Relaxed structures: Y2CN2O2

In Y2CN2O2, every Y atom was replaced by In, Gd, Lu or Bi. Each began in the structure of Y2CN2O2, and the atoms and the lattice relaxed within its symmetry.

Y2CN2O2 (P-3m1), relaxed in PBEsol (VASP):
{"group": "P-3m1", "cell": {"a": 3.686, "c": 8.128}, "sites": [["C", "1a", 0, 0, 0], ["N", "2c", 0, 0, 0.1519], ["O", "2d", "1/3", "2/3", 0.6029], ["Y", "2d", "1/3", "2/3", 0.323]]}

Y2CN2O2 (P-3m1), relaxed in WC (GPAW):
{"group": "P-3m1", "cell": {"a": 3.68, "c": 8.114}, "sites": [["C", "1a", 0, 0, 0], ["N", "2c", 0, 0, 0.1518], ["O", "2d", "1/3", "2/3", 0.6029], ["Y", "2d", "1/3", "2/3", 0.3231]]}

Y2CN2O2 (P-3m1), relaxed in LDA (SIESTA):
{"group": "P-3m1", "cell": {"a": 3.658, "c": 8.065}, "sites": [["C", "1a", 0, 0, 0], ["N", "2c", 0, 0, 0.1548], ["O", "2d", "1/3", "2/3", 0.6025], ["Y", "2d", "1/3", "2/3", 0.3226]]}

In2CN2O2 (P-3m1), relaxed in r2SCAN (VASP):
{"group": "P-3m1", "cell": {"a": 3.5, "c": 8.273}, "sites": [["C", "1a", 0, 0, 0], ["In", "2d", "1/3", "2/3", 0.3162], ["N", "2c", 0, 0, 0.1486], ["O", "2d", "1/3", "2/3", 0.6084]]}

Lu2CN2O2 (P-3m1), relaxed in r2SCAN (VASP):
{"group": "P-3m1", "cell": {"a": 3.625, "c": 8.109}, "sites": [["C", "1a", 0, 0, 0], ["Lu", "2d", "1/3", "2/3", 0.3234], ["N", "2c", 0, 0, 0.1516], ["O", "2d", "1/3", "2/3", 0.6026]]}

Bi2CN2O2 (P-3m1), relaxed in WC (GPAW):
{"group": "P-3m1", "cell": {"a": 3.898, "c": 8.222}, "sites": [["Bi", "2d", "1/3", "2/3", 0.3167], ["C", "1a", 0, 0, 0], ["N", "2c", 0, 0, 0.15], ["O", "2d", "1/3", "2/3", 0.5955]]}

Bi2CN2O2 (P-3m1), relaxed in LDA (SIESTA):
{"group": "P-3m1", "cell": {"a": 3.89, "c": 8.228}, "sites": [["Bi", "2d", "1/3", "2/3", 0.3147], ["C", "1a", 0, 0, 0], ["N", "2c", 0, 0, 0.1522], ["O", "2d", "1/3", "2/3", 0.5961]]}

Bi2CN2O2 (P-3m1), held on the lattice of Y2CN2O2, relaxed in PBEsol (VASP):
{"group": "P-3m1", "cell": {"a": 3.686, "c": 8.128}, "sites": [["Bi", "2d", "1/3", "2/3", 0.312], ["C", "1a", 0, 0, 0], ["N", "2c", 0, 0, 0.1505], ["O", "2d", "1/3", "2/3", 0.5932]]}

Bi2CN2O2 (P-3m1), held on the lattice of Y2CN2O2, relaxed in r2SCAN (VASP):
{"group": "P-3m1", "cell": {"a": 3.707, "c": 8.188}, "sites": [["Bi", "2d", "1/3", "2/3", 0.3128], ["C", "1a", 0, 0, 0], ["N", "2c", 0, 0, 0.1489], ["O", "2d", "1/3", "2/3", 0.5934]]}
